Relaxed structures: PbCdTe2

In PbCdTe2, every Pb atom was replaced by Mg, Sn or Hg. Each began in the structure of PbCdTe2, and the atoms and the lattice relaxed within its symmetry.

MgCdTe2 (R-3m), relaxed in PBEsol (VASP):
{"group": "R-3m", "cell": {"a": 4.216, "c": 20.68}, "sites": [["Cd", "3b", 0, 0, 0.5], ["Mg", "3a", 0, 0, 0], ["Te", "6c", 0, 0, 0.2516]]}

SnCdTe2 (R-3m), held on the lattice of PbCdTe2, relaxed in PBEsol (VASP):
{"group": "R-3m", "cell": {"a": 4.409, "c": 21.44}, "sites": [["Cd", "3b", 0, 0, 0.5], ["Sn", "3a", 0, 0, 0], ["Te", "6c", 0, 0, 0.2458]]}
